Relaxed structures: Mg6NPBi2

In Mg6NPBi2, every Bi atom was replaced by As or Sb. Each began in the structure of Mg6NPBi2, and the atoms and the lattice relaxed within its symmetry.

Mg6NPBi2 (Fm-3m), relaxed in HSE06 (our DFT code):
{"group": "Fm-3m", "cell": {"a": 9.263}, "sites": [["Bi", "8c", 0.25, 0.25, 0.25], ["Mg", "24e", 0, 0, 0.2701], ["N", "4b", 0, 0, 0.5], ["P", "4a", 0, 0, 0]]}

Mg6NPBi2 (Fm-3m), relaxed in PBEsol (our DFT code):
{"group": "Fm-3m", "cell": {"a": 9.258}, "sites": [["Bi", "8c", 0.25, 0.25, 0.25], ["Mg", "24e", 0, 0, 0.2699], ["N", "4b", 0, 0, 0.5], ["P", "4a", 0, 0, 0]]}

Mg6NPBi2 (Fm-3m), relaxed in r2SCAN (our DFT code):
{"group": "Fm-3m", "cell": {"a": 9.273}, "sites": [["Bi", "8c", 0.25, 0.25, 0.25], ["Mg", "24e", 0, 0, 0.27], ["N", "4b", 0, 0, 0.5], ["P", "4a", 0, 0, 0]]}

Mg6NPBi2 (Fm-3m), relaxed in GAM (VASP):
{"group": "Fm-3m", "cell": {"a": 9.389}, "sites": [["Bi", "8c", 0.25, 0.25, 0.25], ["Mg", "24e", 0, 0, 0.2698], ["N", "4b", 0, 0, 0.5], ["P", "4a", 0, 0, 0]]}

Mg6NPBi2 (Fm-3m), relaxed in r2SCAN+rVV10 (our DFT code):
{"group": "Fm-3m", "cell": {"a": 9.248}, "sites": [["Bi", "8c", 0.25, 0.25, 0.25], ["Mg", "24e", 0, 0, 0.2699], ["N", "4b", 0, 0, 0.5], ["P", "4a", 0, 0, 0]]}

Mg6NPAs2 (Fm-3m), unstable to distortion according to a learned potential, relaxed in PBEsol (our DFT code):
{"group": "Fm-3m", "cell": {"a": 8.951}, "sites": [["As", "8c", 0.25, 0.25, 0.25], ["Mg", "24e", 0, 0, 0.2678], ["N", "4b", 0, 0, 0.5], ["P", "4a", 0, 0, 0]]}

Mg6NPAs2 (Fm-3m), unstable to distortion according to a learned potential, relaxed in r2SCAN (our DFT code):
{"group": "Fm-3m", "cell": {"a": 8.957}, "sites": [["As", "8c", 0.25, 0.25, 0.25], ["Mg", "24e", 0, 0, 0.2678], ["N", "4b", 0, 0, 0.5], ["P", "4a", 0, 0, 0]]}

Mg6NPAs2 (Fm-3m), unstable to distortion according to a learned potential, relaxed in GAM (VASP):
{"group": "Fm-3m", "cell": {"a": 9.051}, "sites": [["As", "8c", 0.25, 0.25, 0.25], ["Mg", "24e", 0, 0, 0.2673], ["N", "4b", 0, 0, 0.5], ["P", "4a", 0, 0, 0]]}

Mg6NPAs2 (Fm-3m), unstable to distortion according to a learned potential, relaxed in r2SCAN+rVV10 (our DFT code):
{"group": "Fm-3m", "cell": {"a": 8.938}, "sites": [["As", "8c", 0.25, 0.25, 0.25], ["Mg", "24e", 0, 0, 0.2678], ["N", "4b", 0, 0, 0.5], ["P", "4a", 0, 0, 0]]}

Mg6NPSb2 (Fm-3m), unstable to distortion according to a learned potential, relaxed in PBEsol (our DFT code):
{"group": "Fm-3m", "cell": {"a": 9.157}, "sites": [["Mg", "24e", 0, 0, 0.2693], ["N", "4b", 0, 0, 0.5], ["P", "4a", 0, 0, 0], ["Sb", "8c", 0.25, 0.25, 0.25]]}

Mg6NPSb2 (Fm-3m), unstable to distortion according to a learned potential, relaxed in r2SCAN (our DFT code):
{"group": "Fm-3m", "cell": {"a": 9.176}, "sites": [["Mg", "24e", 0, 0, 0.2693], ["N", "4b", 0, 0, 0.5], ["P", "4a", 0, 0, 0], ["Sb", "8c", 0.25, 0.25, 0.25]]}

Mg6NPSb2 (Fm-3m), unstable to distortion according to a learned potential, relaxed in GAM (VASP):
{"group": "Fm-3m", "cell": {"a": 9.246}, "sites": [["Mg", "24e", 0, 0, 0.2688], ["N", "4b", 0, 0, 0.5], ["P", "4a", 0, 0, 0], ["Sb", "8c", 0.25, 0.25, 0.25]]}

Mg6NPSb2 (Fm-3m), unstable to distortion according to a learned potential, relaxed in r2SCAN+rVV10 (our DFT code):
{"group": "Fm-3m", "cell": {"a": 9.154}, "sites": [["Mg", "24e", 0, 0, 0.2693], ["N", "4b", 0, 0, 0.5], ["P", "4a", 0, 0, 0], ["Sb", "8c", 0.25, 0.25, 0.25]]}

Mg6NPSb2 (Fm-3m), held on the lattice of Mg6NPBi2, relaxed in HSE06 (our DFT code):
{"group": "Fm-3m", "cell": {"a": 9.263}, "sites": [["Mg", "24e", 0, 0, 0.2698], ["N", "4b", 0, 0, 0.5], ["P", "4a", 0, 0, 0], ["Sb", "8c", 0.25, 0.25, 0.25]]}

Mg6NPSb2 (Fm-3m), held on the lattice of Mg6NPBi2, relaxed in PBEsol (our DFT code):
{"group": "Fm-3m", "cell": {"a": 9.258}, "sites": [["Mg", "24e", 0, 0, 0.2695], ["N", "4b", 0, 0, 0.5], ["P", "4a", 0, 0, 0], ["Sb", "8c", 0.25, 0.25, 0.25]]}

Mg6NPSb2 (Fm-3m), held on the lattice of Mg6NPBi2, relaxed in r2SCAN (our DFT code):
{"group": "Fm-3m", "cell": {"a": 9.273}, "sites": [["Mg", "24e", 0, 0, 0.2695], ["N", "4b", 0, 0, 0.5], ["P", "4a", 0, 0, 0], ["Sb", "8c", 0.25, 0.25, 0.25]]}

Mg6NPSb2 (Fm-3m), held on the lattice of Mg6NPBi2, relaxed in GAM (VASP):
{"group": "Fm-3m", "cell": {"a": 9.389}, "sites": [["Mg", "24e", 0, 0, 0.2691], ["N", "4b", 0, 0, 0.5], ["P", "4a", 0, 0, 0], ["Sb", "8c", 0.25, 0.25, 0.25]]}

Mg6NPSb2 (Fm-3m), held on the lattice of Mg6NPBi2, relaxed in r2SCAN+rVV10 (our DFT code):
{"group": "Fm-3m", "cell": {"a": 9.248}, "sites": [["Mg", "24e", 0, 0, 0.2695], ["N", "4b", 0, 0, 0.5], ["P", "4a", 0, 0, 0], ["Sb", "8c", 0.25, 0.25, 0.25]]}
